Relaxed structures: Cu3NbS3Se

One point defect at a time was put into Cu3NbS3Se: S vacancy; Nb vacancy. The perfect cell has 32 atoms. Its lattice was held, and the atoms relaxed.

A neutral S vacancy in Cu3NbS3Se (R3m), 32-atom cell, relaxed in r2SCAN:
31
Lattice="0 0 -9.4113 0 9.1043 3.1371 7.8845 4.5521 -3.1371" pbc="T T T"
Cu 5.891 5.703 -9.439
S 3.929 4.669 -8.588
S 5.805 7.919 -8.588
Nb 4.034 6.775 -7.729
Cu 1.952 7.977 -6.379
Cu 3.917 4.481 -6.245
Cu 5.963 8.024 -6.245
S 2.037 3.356 -5.454
S 0.028 6.936 -5.515
S 1.891 10.164 -5.515
S 5.997 10.214 -5.454
Se 3.934 6.833 -5.344
Nb 0.007 9.1 -4.7
Nb 3.91 2.265 -4.65
Nb 7.878 9.138 -4.65
Cu 0.013 6.788 -3.166
Cu 2.012 10.251 -3.166
Cu 1.936 3.467 -3.115
Cu 5.85 10.247 -3.115
S 0.005 2.414 -2.31
S 6.004 5.638 -2.337
S 1.887 5.675 -2.278
Se 0.008 9.1 -2.26
S 3.913 9.185 -2.278
S 5.796 12.445 -2.31
Cu 0.011 2.255 0.008
Cu 2.014 5.678 0.039
Cu 3.974 9.073 0.039
Cu 5.937 12.52 0.008
Se 0.005 4.584 0.927
Se 3.917 11.36 0.927

A neutral S vacancy in Cu3NbS3Se (R3m), 32-atom cell, relaxed in PBEsol:
31
Lattice="0 0 -9.2836 0 9.0032 3.0945 7.797 4.5016 -3.0945" pbc="T T T"
Cu 5.823 5.641 -9.314
S 3.887 4.601 -8.485
S 5.756 7.838 -8.485
Nb 3.989 6.7 -7.63
Cu 1.928 7.89 -6.301
Cu 3.876 4.429 -6.162
Cu 5.899 7.934 -6.162
S 0.031 6.84 -5.455
S 1.889 10.058 -5.455
S 2.001 3.325 -5.39
S 5.918 10.109 -5.39
Se 3.895 6.754 -5.248
Nb 3.866 2.232 -4.583
Nb 0.008 8.999 -4.641
Cu 1.922 3.436 -3.068
Cu 0.016 6.713 -3.126
Cu 1.991 10.135 -3.126
Cu 5.783 10.122 -3.068
S 0.011 2.375 -2.288
S 1.886 5.631 -2.253
S 5.922 5.584 -2.322
S 3.863 9.056 -2.253
S 5.746 12.308 -2.288
Se 0.006 9 -2.207
Nb 0 4.539 -1.488
Cu 0.015 2.236 0.011
Cu 1.988 5.676 0.049
Cu 3.875 8.945 0.049
Cu 5.868 12.374 0.011
Se 0.015 4.542 0.946
Se 3.871 11.221 0.946

A neutral Nb vacancy in Cu3NbS3Se (R3m), 32-atom cell, spin-polarized, relaxed in r2SCAN:
{"group": "R3m", "cell": {"a": 15.769, "c": 9.411}, "sites": [["Cu", "9b", 0.0754, 0.1509, 0.9907], ["Cu", "9b", 0.1609, 0.0804, 0.6771], ["Cu", "18c", 0.0027, 0.2511, 0.3316], ["Nb", "9b", 0.0001, 0.5001, 0.8278], ["S", "9b", 0.0869, 0.1738, 0.2435], ["S", "9b", 0.1524, 0.0762, 0.9103], ["S", "18c", 0.0884, 0.4134, 0.2464], ["Se", "3a", 0, 0, 0.5936], ["Se", "9b", 0.0012, 0.5006, 0.5694]]}

A neutral Nb vacancy in Cu3NbS3Se (R3m), 32-atom cell, spin-polarized, relaxed in PBEsol:
{"group": "R3m", "cell": {"a": 15.594, "c": 9.284}, "sites": [["Cu", "9b", 0.0769, 0.1537, 0.991], ["Cu", "9b", 0.1635, 0.0817, 0.6757], ["Cu", "18c", 0.0028, 0.2512, 0.3317], ["Nb", "9b", 0.0002, 0.5001, 0.8277], ["S", "9b", 0.0862, 0.1724, 0.2447], ["S", "9b", 0.1519, 0.0759, 0.9108], ["S", "18c", 0.0879, 0.4143, 0.2478], ["Se", "3a", 0, 0, 0.5931], ["Se", "9b", 0.0014, 0.5007, 0.566]]}
